Computed properties of Ba5Mg4Ga (P4/mmm)

The starting structure is a calculated one from the Alexandria database (agm006116991).

The geometry is from r2SCAN (our DFT code, 500 eV cutoff) under symmetry constraints. Single-point runs followed with the hybrid HSE06 (our DFT code) and the hybrid HSEsol+SOC (our DFT code). Values from PBEsol (our DFT code) follow a separate relaxation.

Computing times, on virtual CPUs of a shared AMD EPYC server
Method | k-points | One run
r2SCAN (our DFT code) | 8×8×2 | 82 s on 1 CPU
r2SCAN (VASP) | 8×8×2 | not given
PBEsol (our DFT code) | 8×8×2 | 63 s on 1 CPU
r2SCAN+SOC (our DFT code) | 8×8×2 | 76 s on 2 CPUs
HSE06 (our DFT code) | 8×8×2 | 56 s on 8 CPUs
HSEsol+SOC (our DFT code) | 8×8×2 | 3 min on 16 CPUs
One run is the wall time to compute the 10-atom cell from scratch, at fixed geometry with those k-points, plus any analysis of its bands, orbitals and charges, which differs between methods.

HSE06 tends to make a metal's bands too wide and its moments too large, so a GGA is often nearer to measurement. HSEsol+SOC tends to make a metal's bands too wide and its moments too large, so a GGA is often nearer to measurement. HSEsol is HSE06's screened hybrid on PBEsol in place of PBE. The density of states is a broadened average over interpolated bands, and can be 20% or more from the value at the Fermi level itself.

Property | Method and value
Formation energy (eV/atom) | r2SCAN gives −0.115, PBEsol gives −0.122
Volume per atom (Å³) | r2SCAN gives 40.12, PBEsol gives 37.48
Bulk modulus (GPa) | PBEsol gives 19
Density of states at E_F (states/eV per atom) | r2SCAN gives 0.75, HSE06 gives 0.66, PBEsol gives 0.79, HSEsol+SOC gives 0.65
Shear modulus (GPa) | PBEsol gives 12
Debye temperature from elasticity (K) | PBEsol gives 174

It has no band gap in r2SCAN. It has none in HSE06 or HSEsol+SOC either. With 10×10×3 k-points in place of 8×8×2, r2SCAN gives a density of states at E_F of 0.81 states/eV per atom.

At 0 K, PBEsol finds no imaginary vibration at the zone centre, though the machine-learned potential PET-OMAD-S finds a vibration that is very soft or unstable.

data_Ba5Mg4Ga
_symmetry_space_group_name_H-M 'P4/mmm'
_symmetry_Int_Tables_number 123
_cell_length_a 4.248
_cell_length_b 4.248
_cell_length_c 22.229
_cell_angle_alpha 90
_cell_angle_beta 90
_cell_angle_gamma 90
loop_
_atom_site_label
_atom_site_fract_x
_atom_site_fract_y
_atom_site_fract_z
Mg1 0.5 0.5 0.1027
Mg2 0.5 0.5 0.3084
Ga1 0.5 0.5 0.5
Ba1 0 0 0
Ba2 0 0 0.2059
Ba3 0 0 0.4139